Relaxed structures: Pt3Cu7

Films of Pt3Cu7 with (010) faces were cut to different thicknesses. Each has the bulk's composition, and bare surfaces. The in-plane lattice was held at the bulk's, and all atoms relaxed.

Pt3Cu7 (C2/m), relaxed in PBEsol:
{"group": "C2/m", "cell": {"a": 13.284, "b": 3.729, "c": 5.195, "beta": 103.02}, "sites": [["Cu", "2c", 0, 0, 0.5], ["Cu", "4i", 0.0985, 0.5, 0.3034], ["Cu", "4i", 0.0994, 0.5, 0.805], ["Cu", "4i", 0.1998, 0, 0.1005], ["Pt", "2a", 0, 0, 0], ["Pt", "4i", 0.1966, 0, 0.6069]]}

The (010) surface of Pt3Cu7 (C2/m), 3.7 Å film, relaxed in r2SCAN:
20
Lattice="13.1749 0.0252 0 -0.8611 5.1456 0 0 0 14.8655" pbc="T T F"
Cu 1.745 1.162 6.126
Cu 10.569 4.008 6.126
Cu 11.039 1.36 6.358
Cu 8.619 2.291 6.386
Cu 3.694 2.88 6.386
Cu 1.274 3.81 6.358
Pt 4.137 0.326 6.564
Pt 8.176 4.845 6.564
Cu 6.587 0.013 7.143
Pt 6.157 2.585 7.321
Pt 0 0 7.544
Cu -0.431 2.573 7.722
Pt 2.02 2.259 8.302
Pt 10.294 2.912 8.302
Cu 10.712 0.319 8.479
Cu 8.292 1.25 8.507
Cu 4.021 3.921 8.507
Cu 1.601 4.851 8.479
Cu 4.412 1.423 8.74
Cu 7.902 3.748 8.74

The (010) surface of Pt3Cu7 (C2/m), 3.7 Å film, relaxed in PBEsol:
20
Lattice="13.1279 -0.0044 0 -0.8695 5.1216 0 0 0 14.8655" pbc="T T F"
Cu 1.726 1.144 6.065
Cu 10.533 3.973 6.065
Cu 10.989 1.325 6.349
Cu 1.269 3.792 6.349
Cu 8.574 2.212 6.381
Cu 3.685 2.905 6.381
Pt 4.11 0.368 6.619
Pt 8.148 4.749 6.619
Cu 6.564 -0.002 7.156
Pt 6.129 2.559 7.333
Pt 0 0 7.533
Cu -0.435 2.561 7.709
Pt 2.019 2.191 8.247
Pt 10.24 2.926 8.247
Cu 10.683 0.342 8.484
Cu 8.268 1.23 8.516
Cu 3.991 3.888 8.516
Cu 1.575 4.775 8.484
Cu 4.403 1.415 8.8
Cu 7.855 3.702 8.8

The (010) surface of Pt3Cu7 (C2/m), 5.6 Å film, relaxed in r2SCAN:
30
Lattice="13.1749 0.0252 0 -0.8611 5.1456 0 0 0 16.7309" pbc="T T F"
Cu 6.587 0.013 6.514
Pt 9.086 0.44 6.488
Cu 3.634 2.115 6.519
Pt 6.157 2.585 6.503
Cu 8.68 3.056 6.519
Pt 3.227 4.731 6.488
Cu 11.668 1.049 6.57
Cu 1.078 1.528 6.616
Cu 11.235 3.643 6.616
Cu 0.646 4.122 6.57
Pt 0 0 8.365
Cu 2.595 0.535 8.365
Cu 5.12 1.086 8.365
Cu 7.614 1.517 8.365
Pt 10.173 2.094 8.365
Cu -0.431 2.573 8.365
Pt 2.141 3.077 8.365
Cu 4.7 3.654 8.365
Cu 7.193 4.085 8.365
Cu 9.719 4.636 8.365
Cu 1.078 1.528 10.115
Cu 11.235 3.643 10.115
Cu 6.587 0.013 10.217
Pt 9.086 0.44 10.243
Cu 11.668 1.049 10.161
Cu 3.634 2.115 10.212
Pt 6.157 2.585 10.228
Cu 8.68 3.056 10.212
Cu 0.646 4.122 10.161
Pt 3.227 4.731 10.243

The (010) surface of Pt3Cu7 (C2/m), 5.6 Å film, relaxed in PBEsol:
30
Lattice="13.1279 -0.0044 0 -0.8695 5.1216 0 0 0 16.7309" pbc="T T F"
Cu 6.564 -0.002 6.523
Pt 9.053 0.421 6.502
Cu 3.613 2.096 6.531
Pt 6.129 2.559 6.512
Cu 8.645 3.021 6.531
Pt 3.205 4.696 6.502
Cu 11.627 1.017 6.572
Cu 1.071 1.52 6.615
Cu 11.188 3.598 6.615
Cu 0.632 4.1 6.572
Pt 0 0 8.365
Cu 2.579 0.531 8.365
Cu 5.098 1.069 8.365
Cu 7.584 1.495 8.365
Pt 10.138 2.054 8.365
Cu -0.435 2.561 8.365
Pt 2.121 3.063 8.365
Cu 4.674 3.622 8.365
Cu 7.161 4.048 8.365
Cu 9.68 4.586 8.365
Cu 1.071 1.52 10.116
Cu 11.188 3.598 10.116
Cu 6.564 -0.002 10.208
Pt 9.053 0.421 10.229
Cu 11.627 1.017 10.159
Cu 3.613 2.096 10.2
Pt 6.129 2.559 10.219
Cu 8.645 3.021 10.2
Cu 0.632 4.1 10.159
Pt 3.205 4.696 10.229

The (010) surface of Pt3Cu7 (C2/m), 7.5 Å film, relaxed in r2SCAN:
40
Lattice="13.1749 0.0252 0 -0.8611 5.1456 0 0 0 18.5964" pbc="T T F"
Cu 6.587 0.013 6.55
Pt 9.084 0.455 6.515
Cu 11.673 1.051 6.532
Cu 3.638 2.093 6.525
Cu 8.676 3.077 6.525
Cu 0.641 4.12 6.532
Pt 3.23 4.715 6.515
Cu 1.066 1.508 6.566
Pt 6.157 2.585 6.562
Cu 11.248 3.663 6.566
Pt 0 0 8.336
Pt 10.216 2.127 8.322
Cu -0.431 2.573 8.328
Pt 2.097 3.044 8.322
Cu 2.563 0.516 8.354
Cu 5.099 1.064 8.385
Cu 7.632 1.526 8.375
Cu 4.682 3.644 8.375
Cu 7.214 4.107 8.385
Cu 9.75 4.655 8.354
Cu 11.7 1.084 10.222
Cu 1.057 1.521 10.211
Cu 3.593 2.069 10.242
Cu 8.72 3.102 10.242
Cu 11.256 3.65 10.211
Cu 0.614 4.087 10.222
Cu 6.587 0.013 10.268
Pt 9.115 0.484 10.275
Pt 6.157 2.585 10.26
Pt 3.198 4.687 10.275
Pt 0 0 12.034
Cu 5.091 1.077 12.03
Cu -0.431 2.573 12.046
Cu 7.222 4.093 12.03
Cu 2.519 0.492 12.072
Cu 7.659 1.56 12.064
Pt 10.248 2.155 12.082
Pt 2.066 3.016 12.082
Cu 4.655 3.611 12.064
Cu 9.795 4.679 12.072

The (010) surface of Pt3Cu7 (C2/m), 7.5 Å film, relaxed in PBEsol:
40
Lattice="13.1279 -0.0044 0 -0.8695 5.1216 0 0 0 18.5964" pbc="T T F"
Pt 9.05 0.436 6.531
Cu 11.629 1.02 6.543
Cu 3.618 2.074 6.541
Cu 8.64 3.043 6.541
Cu 0.629 4.097 6.543
Pt 3.209 4.681 6.531
Cu 6.564 -0.002 6.566
Cu 1.062 1.5 6.574
Pt 6.129 2.559 6.573
Cu 11.196 3.617 6.574
Pt 0 0 8.34
Pt 10.176 2.087 8.329
Cu -0.435 2.561 8.334
Pt 2.083 3.031 8.329
Cu 2.552 0.511 8.361
Cu 5.079 1.047 8.39
Cu 7.6 1.505 8.382
Cu 4.658 3.612 8.382
Cu 7.18 4.07 8.39
Cu 9.706 4.606 8.361
Cu 11.657 1.049 10.215
Cu 1.05 1.512 10.206
Cu 3.577 2.047 10.236
Cu 8.682 3.07 10.236
Cu 11.208 3.606 10.206
Cu 0.601 4.068 10.215
Cu 6.564 -0.002 10.263
Pt 9.082 0.468 10.268
Pt 6.129 2.559 10.257
Pt 3.177 4.65 10.268
Pt 0 0 12.024
Cu 5.067 1.058 12.022
Cu -0.435 2.561 12.031
Cu 7.191 4.059 12.022
Cu 2.511 0.485 12.055
Cu 7.628 1.534 12.053
Pt 10.207 2.118 12.065
Pt 2.051 2.999 12.065
Cu 4.631 3.583 12.053
Cu 9.748 4.633 12.055
